Relaxed structures: WMo2Ru5

In WMo2Ru5, every Mo atom was replaced by Ti, V or Ta. Each began in the structure of WMo2Ru5, and the atoms and the lattice relaxed within its symmetry.

WMo2Ru5 (Fmm2), relaxed in BEEF-vdW (VASP):
{"group": "Fmm2", "cell": {"a": 5.575, "b": 8.876, "c": 9.498}, "sites": [["Mo", "8c", 0, 0.237, 0.3232], ["Ru", "4a", 0, 0, 0.4953], ["Ru", "8b", 0.25, 0.25, 0.0702], ["Ru", "8d", 0.2451, 0, 0.7485], ["W", "4a", 0, 0, 0.0014]]}

WMo2Ru5 (Fmm2), relaxed in r2SCAN+SOC (our DFT code):
{"group": "Fmm2", "cell": {"a": 5.528, "b": 8.808, "c": 9.413}, "sites": [["Mo", "8c", 0, 0.2352, 0.3229], ["Ru", "4a", 0, 0, 0.4954], ["Ru", "8b", 0.25, 0.25, 0.0699], ["Ru", "8d", 0.2444, 0, 0.7484], ["W", "4a", 0, 0, 0.0025]]}

WTi2Ru5 (Fmm2), unstable to distortion according to a learned potential, relaxed in PBEsol (our DFT code):
{"group": "Fmm2", "cell": {"a": 5.75, "b": 8.7, "c": 9.04}, "sites": [["Ru", "4a", 0, 0, 0.5041], ["Ru", "8b", 0.25, 0.25, 0.0605], ["Ru", "8d", 0.2369, 0, 0.7668], ["Ti", "8c", 0, 0.2338, 0.3022], ["W", "4a", 0, 0, 0.0172]]}

WTi2Ru5 (Fmm2), unstable to distortion according to a learned potential, relaxed in HSE06 (our DFT code) (doubtful: it relaxed to a cell whose proportions differ from the given one's by over 8%):
{"group": "Fmm2", "cell": {"a": 6.257, "b": 8.532, "c": 8.515}, "sites": [["Ru", "4a", 0, 0, 0.4979], ["Ru", "8b", 0.25, 0.25, 0.4577], ["Ru", "8d", 0.2169, 0, 0.2224], ["Ti", "8c", 0, 0.2237, 0.7007], ["W", "4a", 0, 0, 0.9602]]}

WV2Ru5 (Fmm2), relaxed in PBEsol (our DFT code):
{"group": "Fmm2", "cell": {"a": 5.508, "b": 8.618, "c": 9.191}, "sites": [["Ru", "4a", 0, 0, 0.4977], ["Ru", "8b", 0.25, 0.25, 0.0714], ["Ru", "8d", 0.2408, 0, 0.7536], ["V", "8c", 0, 0.2244, 0.3185], ["W", "4a", 0, 0, 0.9957]]}

WV2Ru5 (Fmm2), relaxed in BEEF-vdW (VASP):
{"group": "Fmm2", "cell": {"a": 5.592, "b": 8.729, "c": 9.305}, "sites": [["Ru", "4a", 0, 0, 0.4979], ["Ru", "8b", 0.25, 0.25, 0.0708], ["Ru", "8d", 0.2406, 0, 0.7544], ["V", "8c", 0, 0.2245, 0.3181], ["W", "4a", 0, 0, 0.9961]]}

WV2Ru5 (Fmm2), relaxed in r2SCAN+SOC (our DFT code):
{"group": "Fmm2", "cell": {"a": 5.551, "b": 8.662, "c": 9.212}, "sites": [["Ru", "4a", 0, 0, 0.4981], ["Ru", "8b", 0.25, 0.25, 0.0708], ["Ru", "8d", 0.2397, 0, 0.7547], ["V", "8c", 0, 0.2219, 0.3173], ["W", "4a", 0, 0, 0.9965]]}

WV2Ru5 (Fmm2), relaxed in HSE06 (our DFT code):
{"group": "Fmm2", "cell": {"a": 5.529, "b": 8.621, "c": 9.155}, "sites": [["Ru", "4a", 0, 0, 0.4976], ["Ru", "8b", 0.25, 0.25, 0.0717], ["Ru", "8d", 0.2388, 0, 0.7551], ["V", "8c", 0, 0.218, 0.317], ["W", "4a", 0, 0, 0.9954]]}

WTi2Ru5 (Fmm2), held on the lattice of WMo2Ru5, relaxed in r2SCAN (our DFT code):
{"group": "Fmm2", "cell": {"a": 5.527, "b": 8.809, "c": 9.412}, "sites": [["Ru", "4a", 0, 0, 0.5007], ["Ru", "8b", 0.25, 0.25, 0.0654], ["Ru", "8d", 0.2366, 0, 0.7594], ["Ti", "8c", 0, 0.2258, 0.3089], ["W", "4a", 0, 0, 0.0123]]}

WTi2Ru5 (Fmm2), held on the lattice of WMo2Ru5, relaxed in PBEsol (our DFT code):
{"group": "Fmm2", "cell": {"a": 5.498, "b": 8.759, "c": 9.377}, "sites": [["Ru", "4a", 0, 0, 0.5004], ["Ru", "8b", 0.25, 0.25, 0.0676], ["Ru", "8d", 0.2376, 0, 0.7572], ["Ti", "8c", 0, 0.2266, 0.3121], ["W", "4a", 0, 0, 0.0062]]}

WTi2Ru5 (Fmm2), held on the lattice of WMo2Ru5, relaxed in HSE06 (our DFT code):
{"group": "Fmm2", "cell": {"a": 5.499, "b": 8.761, "c": 9.356}, "sites": [["Ru", "4a", 0, 0, 0.5001], ["Ru", "8b", 0.25, 0.25, 0.0654], ["Ru", "8d", 0.2337, 0, 0.7581], ["Ti", "8c", 0, 0.2197, 0.31], ["W", "4a", 0, 0, 0.0134]]}
